Relaxed structures: InGaPAs

Biaxial strain was applied to InGaPAs in the (0001) plane. Positive strain is tensile. Indices refer to the conventional cell of the ordered crystal (R3m). The atoms and the rest of the lattice relaxed, so that the only stress is the imposed one.

InGaPAs (R3m), -1% biaxial strain in the (0001) plane, relaxed in PBE (VASP):
{"group": "R3m", "cell": {"a": 4.1, "c": 20.376}, "sites": [["As", "3a", 0, 0, 0.6293], ["Ga", "3a", 0, 0, 0.0028], ["In", "3a", 0, 0, 0.4983], ["P", "3a", 0, 0, 0.1196]]}

InGaPAs (R3m), -0.5% biaxial strain in the (0001) plane, relaxed in PBE (VASP):
{"group": "R3m", "cell": {"a": 4.12, "c": 20.326}, "sites": [["As", "3a", 0, 0, 0.3706], ["Ga", "3a", 0, 0, 0.9973], ["In", "3a", 0, 0, 0.502], ["P", "3a", 0, 0, 0.8802]]}

InGaPAs (R3m), +0.5% biaxial strain in the (0001) plane, relaxed in PBE (VASP):
{"group": "R3m", "cell": {"a": 4.162, "c": 20.227}, "sites": [["As", "3a", 0, 0, 0.3703], ["Ga", "3a", 0, 0, 0.9976], ["In", "3a", 0, 0, 0.5024], ["P", "3a", 0, 0, 0.8797]]}

InGaPAs (R3m), +1% biaxial strain in the (0001) plane, relaxed in PBE (VASP):
{"group": "R3m", "cell": {"a": 4.183, "c": 20.179}, "sites": [["As", "3a", 0, 0, 0.3701], ["Ga", "3a", 0, 0, 0.9977], ["In", "3a", 0, 0, 0.5026], ["P", "3a", 0, 0, 0.8795]]}

InGaPAs (R3m), +1% biaxial strain in the (0001) plane, other dimensions held, relaxed in PBE (VASP):
{"group": "R3m", "cell": {"a": 4.183, "c": 20.277}, "sites": [["As", "3a", 0, 0, 0.3703], ["Ga", "3a", 0, 0, 0.9976], ["In", "3a", 0, 0, 0.5025], ["P", "3a", 0, 0, 0.8797]]}
